Computed properties of SrAg2GaZn (Imm2)

SrAg2GaZn was modelled from SrAg2GaSn (Imm2) by replacing Sn by Zn.

The DFT code relaxed the cell in r2SCAN, with the DFT code's soft PAW datasets, plane waves to 500 eV, Gaussian smearing of 0.1 eV. A copy was also relaxed with the hybrid HSE06.

Computing times, on virtual CPUs of a shared AMD EPYC server
Method | k-points | One run
r2SCAN | 8×8×8 | 91 s on 1 CPU
r2SCAN+D3(BJ) | 8×8×8 | 88 s on 1 CPU
HSE06 | 7×7×7 | 2.1 min on 4 CPUs
One run is the wall time to compute the 5-atom cell from scratch, at fixed geometry with those k-points, plus any analysis of its bands, orbitals and charges, which differs between methods.

A machine-learned potential finds that this structure, once disturbed, distorts and gains at least 5 meV per atom. The plasma energy is the unscreened one, from the bands' slopes on the Fermi surface, which was sampled on a fine grid of its own, and not on the k-mesh. It is not the plasmon's energy, which is shifted by transitions between bands. Among metals that have been measured, Drude fits to optical data mostly come within 10% of such values for simple and noble metals. They are up to about 40% lower for transition metals and their compounds, and lower still for strongly correlated ones. The mean over directions is a root mean square. The product ρλ of resistivity and mean free path follows from the Fermi surface alone, which was sampled on a fine grid of its own, and not on the k-mesh. It assumes one mean free path λ for all electrons, and gives neither ρ nor λ by itself. The smaller it is, the less resistivity a thin film's or wire's surfaces add. As a guide to real films it is rough: among metals that have been measured, fits to resistivity against thickness match it for some, and are larger for most, at times tenfold. The mean over directions is a harmonic one. HSE06 tends to make a metal's bands too wide and its moments too large, so a GGA is often nearer to measurement.

{"space_group": "Imm2 (No. 44)", "abc_angstrom": [4.549, 4.557, 10.571], "angles": [90, 90, 90], "sites": [["Ga", "2a", 0, 0, 0.3738], ["Sr", "2a", 0, 0, 0.0034], ["Ag", "2a", 0, 0, 0.6182], ["Ag", "2b", 0, 0.5, 0.2618], ["Zn", "2b", 0.5, 0, 0.2578]]}

Property | r2SCAN | HSE06
Formation energy (eV/atom) | −0.257 | −0.229
Volume per atom (Å³) | 21.91 | 22.64
Drude plasma energy (mean over directions), in eV | 5.11 | n/a
Resistivity times mean free path, ρλ (mean over directions), in 10⁻¹⁶ Ω m² | 14.6 | n/a

It has no band gap in r2SCAN. It has none in HSE06 either.

At 0 K, PBEsol in a DFT program finds no imaginary vibration at the zone centre.